Relaxed structures: CsRbSr2As2

In CsRbSr2As2, every As atom was replaced by P or Bi. Each began in the structure of CsRbSr2As2, and the atoms and the lattice relaxed within its symmetry.

CsRbSr2As2 (P4mm), relaxed in PBEsol (VASP):
{"group": "P4mm", "cell": {"a": 5.405, "c": 8.062}, "sites": [["As", "1a", 0, 0, 0.4318], ["As", "1b", 0.5, 0.5, 0.8105], ["Cs", "1a", 0, 0, 0.9977], ["Rb", "1b", 0.5, 0.5, 0.2384], ["Sr", "2c", 0, 0.5, 0.6201]]}

CsRbSr2As2 (P4mm), relaxed in r2SCAN (VASP):
{"group": "P4mm", "cell": {"a": 5.468, "c": 8.169}, "sites": [["As", "1a", 0, 0, 0.4346], ["As", "1b", 0.5, 0.5, 0.808], ["Cs", "1a", 0, 0, 0.9985], ["Rb", "1b", 0.5, 0.5, 0.2375], ["Sr", "2c", 0, 0.5, 0.62]]}

CsRbSr2As2 (P4mm), relaxed in LDA (GPAW):
{"group": "P4mm", "cell": {"a": 5.315, "c": 7.932}, "sites": [["As", "1a", 0, 0, 0.4285], ["As", "1b", 0.5, 0.5, 0.814], ["Cs", "1a", 0, 0, 0.9961], ["Rb", "1b", 0.5, 0.5, 0.2396], ["Sr", "2c", 0, 0.5, 0.6202]]}

CsRbSr2As2 (P4mm), relaxed in vdW-DF3-opt1 (Quantum ESPRESSO):
{"group": "P4mm", "cell": {"a": 5.351, "c": 8.022}, "sites": [["As", "1a", 0, 0, 0.4293], ["As", "1b", 0.5, 0.5, 0.8127], ["Cs", "1a", 0, 0, 0.9964], ["Rb", "1b", 0.5, 0.5, 0.2399], ["Sr", "2c", 0, 0.5, 0.6201]]}

CsRbSr2As2 (P4mm), relaxed in LAK (VASP):
{"group": "P4mm", "cell": {"a": 5.477, "c": 8.237}, "sites": [["As", "1a", 0, 0, 0.432], ["As", "1b", 0.5, 0.5, 0.8108], ["Cs", "1a", 0, 0, 0.997], ["Rb", "1b", 0.5, 0.5, 0.2391], ["Sr", "2c", 0, 0.5, 0.6198]]}

CsRbSr2As2 (P4mm), relaxed in LC-ωPBE (VASP):
{"group": "P4mm", "cell": {"a": 5.447, "c": 8.054}, "sites": [["As", "1a", 0, 0, 0.435], ["As", "1b", 0.5, 0.5, 0.8076], ["Cs", "1a", 0, 0, 0.9977], ["Rb", "1b", 0.5, 0.5, 0.2379], ["Sr", "2c", 0, 0.5, 0.6202]]}

CsRbSr2As2 (P4mm), relaxed in PBEsol+D3 (SIESTA):
{"group": "P4mm", "cell": {"a": 5.374, "c": 7.964}, "sites": [["As", "1a", 0, 0, 0.4303], ["As", "1b", 0.5, 0.5, 0.812], ["Cs", "1a", 0, 0, 0.9989], ["Rb", "1b", 0.5, 0.5, 0.2369], ["Sr", "2c", 0, 0.5, 0.6202]]}

CsRbSr2P2 (P4mm), relaxed in PBEsol (VASP):
{"group": "P4mm", "cell": {"a": 5.303, "c": 7.859}, "sites": [["Cs", "1a", 0, 0, 0.0005], ["P", "1a", 0, 0, 0.4354], ["P", "1b", 0.5, 0.5, 0.8071], ["Rb", "1b", 0.5, 0.5, 0.2351], ["Sr", "2c", 0, 0.5, 0.6202]]}

CsRbSr2P2 (P4mm), relaxed in r2SCAN (VASP):
{"group": "P4mm", "cell": {"a": 5.369, "c": 7.976}, "sites": [["Cs", "1a", 0, 0, 0.001], ["P", "1a", 0, 0, 0.438], ["P", "1b", 0.5, 0.5, 0.8046], ["Rb", "1b", 0.5, 0.5, 0.2347], ["Sr", "2c", 0, 0.5, 0.6201]]}

CsRbSr2P2 (P4mm), relaxed in LDA (GPAW):
{"group": "P4mm", "cell": {"a": 5.22, "c": 7.746}, "sites": [["Cs", "1a", 0, 0, 0.9986], ["P", "1a", 0, 0, 0.4319], ["P", "1b", 0.5, 0.5, 0.8106], ["Rb", "1b", 0.5, 0.5, 0.2368], ["Sr", "2c", 0, 0.5, 0.6203]]}

CsRbSr2P2 (P4mm), relaxed in vdW-DF3-opt1 (Quantum ESPRESSO):
{"group": "P4mm", "cell": {"a": 5.27, "c": 7.859}, "sites": [["Cs", "1a", 0, 0, 0.9987], ["P", "1a", 0, 0, 0.4326], ["P", "1b", 0.5, 0.5, 0.8095], ["Rb", "1b", 0.5, 0.5, 0.2373], ["Sr", "2c", 0, 0.5, 0.6202]]}

CsRbSr2P2 (P4mm), relaxed in LAK (VASP):
{"group": "P4mm", "cell": {"a": 5.367, "c": 8.003}, "sites": [["Cs", "1a", 0, 0, 0.0006], ["P", "1a", 0, 0, 0.4364], ["P", "1b", 0.5, 0.5, 0.8066], ["Rb", "1b", 0.5, 0.5, 0.235], ["Sr", "2c", 0, 0.5, 0.62]]}

CsRbSr2P2 (P4mm), relaxed in LC-ωPBE (VASP):
{"group": "P4mm", "cell": {"a": 5.347, "c": 7.85}, "sites": [["Cs", "1a", 0, 0, 0.0001], ["P", "1a", 0, 0, 0.4382], ["P", "1b", 0.5, 0.5, 0.8044], ["Rb", "1b", 0.5, 0.5, 0.2353], ["Sr", "2c", 0, 0.5, 0.6203]]}

CsRbSr2P2 (P4mm), relaxed in PBEsol+D3 (SIESTA):
{"group": "P4mm", "cell": {"a": 5.268, "c": 7.763}, "sites": [["Cs", "1a", 0, 0, 0.0002], ["P", "1a", 0, 0, 0.4326], ["P", "1b", 0.5, 0.5, 0.8096], ["Rb", "1b", 0.5, 0.5, 0.2354], ["Sr", "2c", 0, 0.5, 0.6204]]}

CsRbSr2Bi2 (P4mm), relaxed in PBEsol (VASP):
{"group": "P4mm", "cell": {"a": 5.694, "c": 8.783}, "sites": [["Bi", "1a", 0, 0, 0.4174], ["Bi", "1b", 0.5, 0.5, 0.8241], ["Cs", "1a", 0, 0, 0.987], ["Rb", "1b", 0.5, 0.5, 0.2504], ["Sr", "2c", 0, 0.5, 0.6198]]}

CsRbSr2Bi2 (P4mm), relaxed in r2SCAN (VASP):
{"group": "P4mm", "cell": {"a": 5.774, "c": 8.894}, "sites": [["Bi", "1a", 0, 0, 0.4207], ["Bi", "1b", 0.5, 0.5, 0.8208], ["Cs", "1a", 0, 0, 0.9886], ["Rb", "1b", 0.5, 0.5, 0.249], ["Sr", "2c", 0, 0.5, 0.6197]]}

CsRbSr2Bi2 (P4mm), relaxed in LDA (GPAW):
{"group": "P4mm", "cell": {"a": 5.595, "c": 8.619}, "sites": [["Bi", "1a", 0, 0, 0.4145], ["Bi", "1b", 0.5, 0.5, 0.8272], ["Cs", "1a", 0, 0, 0.9857], ["Rb", "1b", 0.5, 0.5, 0.2513], ["Sr", "2c", 0, 0.5, 0.6199]]}

CsRbSr2Bi2 (P4mm), relaxed in vdW-DF3-opt1 (Quantum ESPRESSO):
{"group": "P4mm", "cell": {"a": 5.65, "c": 8.742}, "sites": [["Bi", "1a", 0, 0, 0.4154], ["Bi", "1b", 0.5, 0.5, 0.826], ["Cs", "1a", 0, 0, 0.986], ["Rb", "1b", 0.5, 0.5, 0.2514], ["Sr", "2c", 0, 0.5, 0.6199]]}

CsRbSr2Bi2 (P4mm), relaxed in LAK (VASP):
{"group": "P4mm", "cell": {"a": 5.812, "c": 9.06}, "sites": [["Bi", "1a", 0, 0, 0.4148], ["Bi", "1b", 0.5, 0.5, 0.8265], ["Cs", "1a", 0, 0, 0.9855], ["Rb", "1b", 0.5, 0.5, 0.2528], ["Sr", "2c", 0, 0.5, 0.6195]]}

CsRbSr2Bi2 (P4mm), relaxed in LC-ωPBE (VASP):
{"group": "P4mm", "cell": {"a": 5.724, "c": 8.786}, "sites": [["Bi", "1a", 0, 0, 0.4208], ["Bi", "1b", 0.5, 0.5, 0.8209], ["Cs", "1a", 0, 0, 0.9884], ["Rb", "1b", 0.5, 0.5, 0.2485], ["Sr", "2c", 0, 0.5, 0.62]]}

CsRbSr2Bi2 (P4mm), relaxed in PBEsol+D3 (SIESTA):
{"group": "P4mm", "cell": {"a": 5.645, "c": 8.721}, "sites": [["Bi", "1a", 0, 0, 0.4162], ["Bi", "1b", 0.5, 0.5, 0.8255], ["Cs", "1a", 0, 0, 0.9895], ["Rb", "1b", 0.5, 0.5, 0.2477], ["Sr", "2c", 0, 0.5, 0.6198]]}

CsRbSr2P2 (P4mm), held on the lattice of CsRbSr2As2, relaxed in HSE06 (VASP):
{"group": "P4mm", "cell": {"a": 5.475, "c": 8.167}, "sites": [["Cs", "1a", 0, 0, 0.004], ["P", "1a", 0, 0, 0.4445], ["P", "1b", 0.5, 0.5, 0.7983], ["Rb", "1b", 0.5, 0.5, 0.2321], ["Sr", "2c", 0, 0.5, 0.6198]]}

CsRbSr2P2 (P4mm), held on the lattice of CsRbSr2As2, relaxed in PBEsol (VASP):
{"group": "P4mm", "cell": {"a": 5.405, "c": 8.063}, "sites": [["Cs", "1a", 0, 0, 0.0028], ["P", "1a", 0, 0, 0.4421], ["P", "1b", 0.5, 0.5, 0.8009], ["Rb", "1b", 0.5, 0.5, 0.2327], ["Sr", "2c", 0, 0.5, 0.6201]]}

CsRbSr2P2 (P4mm), held on the lattice of CsRbSr2As2, relaxed in r2SCAN (VASP):
{"group": "P4mm", "cell": {"a": 5.468, "c": 8.169}, "sites": [["Cs", "1a", 0, 0, 0.0031], ["P", "1a", 0, 0, 0.444], ["P", "1b", 0.5, 0.5, 0.799], ["Rb", "1b", 0.5, 0.5, 0.2325], ["Sr", "2c", 0, 0.5, 0.62]]}

CsRbSr2P2 (P4mm), held on the lattice of CsRbSr2As2, relaxed in LDA (GPAW):
{"group": "P4mm", "cell": {"a": 5.314, "c": 7.933}, "sites": [["Cs", "1a", 0, 0, 0.0015], ["P", "1a", 0, 0, 0.4382], ["P", "1b", 0.5, 0.5, 0.8049], ["Rb", "1b", 0.5, 0.5, 0.2336], ["Sr", "2c", 0, 0.5, 0.6202]]}

CsRbSr2P2 (P4mm), held on the lattice of CsRbSr2As2, relaxed in vdW-DF3-opt1 (Quantum ESPRESSO):
{"group": "P4mm", "cell": {"a": 5.351, "c": 8.023}, "sites": [["Cs", "1a", 0, 0, 0.0008], ["P", "1a", 0, 0, 0.4378], ["P", "1b", 0.5, 0.5, 0.8046], ["Rb", "1b", 0.5, 0.5, 0.2353], ["Sr", "2c", 0, 0.5, 0.62]]}

CsRbSr2P2 (P4mm), held on the lattice of CsRbSr2As2, relaxed in LAK (VASP):
{"group": "P4mm", "cell": {"a": 5.477, "c": 8.236}, "sites": [["Cs", "1a", 0, 0, 0.0031], ["P", "1a", 0, 0, 0.443], ["P", "1b", 0.5, 0.5, 0.8003], ["Rb", "1b", 0.5, 0.5, 0.2323], ["Sr", "2c", 0, 0.5, 0.6199]]}

CsRbSr2P2 (P4mm), held on the lattice of CsRbSr2As2, relaxed in LC-ωPBE (VASP):
{"group": "P4mm", "cell": {"a": 5.448, "c": 8.057}, "sites": [["Cs", "1a", 0, 0, 0.0025], ["P", "1a", 0, 0, 0.444], ["P", "1b", 0.5, 0.5, 0.7989], ["Rb", "1b", 0.5, 0.5, 0.2327], ["Sr", "2c", 0, 0.5, 0.6202]]}

CsRbSr2P2 (P4mm), held on the lattice of CsRbSr2As2, relaxed in PBEsol+D3 (SIESTA):
{"group": "P4mm", "cell": {"a": 5.373, "c": 7.965}, "sites": [["Cs", "1a", 0, 0, 0.0031], ["P", "1a", 0, 0, 0.4385], ["P", "1b", 0.5, 0.5, 0.8041], ["Rb", "1b", 0.5, 0.5, 0.2323], ["Sr", "2c", 0, 0.5, 0.6202]]}
